Computed properties of Li2MgNi3H9 (P-3m1)

This crystal was built from LiNiH3 (Pm-3m) by replacing 33.3% of the Li by Mg in an ordered pattern.

VASP relaxed the cell in r2SCAN, with PBE PAW potentials (H, Li_sv, Mg, Ni), a 520 eV cutoff, Gaussian smearing of 0.1 eV. That geometry also served for RPA@r2SCAN (VASP).

Computing times, on virtual CPUs of a shared Intel Xeon server
Method | k-points | One run
r2SCAN (VASP) | 8×8×6 | not given
r2SCAN (GPAW) | 8×8×6 | 3.2 min on 6 CPUs
mBEEF (VASP) | 8×8×6 | not given
LAK (VASP) | 8×8×6 | not given
HSE06 (VASP) | 8×8×6 | not given
HSEsol (VASP) | 8×8×6 | not given
RPA@r2SCAN (VASP) | n/a | not given
One run is the wall time to compute the 15-atom cell from scratch, at fixed geometry with those k-points, plus any analysis of its bands, orbitals and charges, which differs between methods. HSE06 (VASP) takes its exact exchange from every second k-point along each axis. HSEsol (VASP) takes its exact exchange from every second k-point along each axis. The RPA's time for a cell covers about twenty starts of its program, on the primitive cell and several k-meshes, which count as one run.

The properties listed below are for a state with no moment on Ni. The RPA's numerical error is about 5 meV per atom in a crystal with a clear gap and 15 in one without, or at times three times that, so it doesn't resolve smaller differences. Its formation energies count from magnetic elements whose own energies can be 0.1 to 0.2 eV per atom off. The density of states is a broadened average over interpolated bands, and can be 20% or more from the value at the Fermi level itself.

The crystal is trigonal (P-3m1). Its primitive cell in fractional coordinates:
a, b, c = 4.593, 4.593, 5.616 Å; α, β, γ = 90°, 90°, 60°
H 0 0.5 0
H 0.3337 0.8332 0.3338
H 0.6663 0.1668 0.6662
H 0.5 0 0
H 0.8332 0.3337 0.3338
H 0.1668 0.6663 0.6662
H 0.1668 0.1668 0.6662
H 0.5 0.5 0
H 0.8332 0.8332 0.3338
Mg 0 0 0
Li 0.3333 0.3333 0.3503
Li 0.6667 0.6667 0.6497
Ni 0.3333 0.3333 0.8353
Ni 0.6667 0.6667 0.1647
Ni 0 0 0.5

Method | Formation energy (eV/atom) | Volume per atom (Å³) | Density of states within 0.4 eV of E_F (states/eV per atom)
r2SCAN | −0.291 | 6.84 | 0.13
RPA@r2SCAN | −0.164 | n/a | n/a

It has no band gap in r2SCAN, and the states at the Fermi level are mainly Ni d. It has none in HSE06 or HSEsol either.

At 0 K, the machine-learned potential SevenNet-0 finds it unstable, with imaginary vibration at the zone centre (down to 147i cm⁻¹). Its r2SCAN energy of mixing from LiNiH3 and MgNiH3 in the Pm-3m structure is −24 meV/atom. In RPA@r2SCAN (VASP), at the r2SCAN geometry, this crystal's energy of mixing from LiNiH3 and MgNiH3 in the Pm-3m structure is −32.2 meV/atom.